Crystal record: Zr3TiAu4In8 (I4/mmm)

Zr3TiAu4In8 was built from TiAuIn2 (P4/mmm) by replacing 75% of the Ti by Zr in an ordered pattern.

VASP relaxed the cell in r2SCAN, with PBE PAW potentials (Ti_sv, Zr_sv, In_d, Au), a 450 eV cutoff, Gaussian smearing of 0.1 eV. A copy was also relaxed with PBEsol (Quantum ESPRESSO), the machine-learned potential SevenNet-0 and SOGGA (VASP).

Computing times, on virtual CPUs of a shared Intel Xeon server
Method | k-points | One run
r2SCAN (VASP) | 5×5×5 | not given
PBEsol (Quantum ESPRESSO) | 5×5×5 | 4.7 min on 8 CPUs
SOGGA (VASP) | 5×5×5 | not given
SevenNet-0 | n/a | under 1 s on 1 CPU
One run is the wall time to compute the 16-atom cell from scratch, at fixed geometry with those k-points, plus any analysis of its bands, orbitals and charges, which differs between methods.

SOGGA is a GGA for solids, which keeps the gradient expansion to second order. The density of states is a broadened average over interpolated bands, and can be 20% or more from the value at the Fermi level itself.

The crystal is tetragonal (I4/mmm). Its primitive cell in POSCAR format:
Zr3TiAu4In8
1.0
-4.3876 -4.3876 -4.2097
4.3876 4.3876 -4.2097
4.3876 -4.3876 4.2097
Zr Ti In Au
3 1 8 4
Direct
0 0 0
0 0.5 0.5
0.5 0 0.5
0.5 0.5 0
0.498 0.7455 0.7525
0.502 0.2545 0.2475
0.993 0.7455 0.2475
0.007 0.2545 0.7525
0.7455 0.993 0.2475
0.7455 0.498 0.7525
0.2545 0.007 0.7525
0.2545 0.502 0.2475
0.7496 0.2504 0
0.7496 0.7496 0.4993
0.2504 0.2504 0.5007
0.2504 0.7496 0

At 0 K, SevenNet-0 finds it unstable, with imaginary vibration at the zone centre (down to 26i cm⁻¹). Its r2SCAN energy of mixing from TiAuIn2 and ZrAuIn2 in the P4/mmm structure is +4 meV/atom.

Property | r2SCAN | PBEsol | SevenNet-0 | SOGGA
Formation energy (eV/atom) | −0.407 | −0.388 | −0.273 | −0.402
Volume per atom (Å³) | 20.26 | 19.68 | 21.04 | 19.51
Bulk modulus (GPa) | n/a | n/a | 88 | n/a
Density of states within 0.4 eV of E_F (states/eV per atom) | 0.43 | 0.45 | n/a | 0.44

It has no band gap in r2SCAN, and the states at the Fermi level are mainly Zr d and Ti d.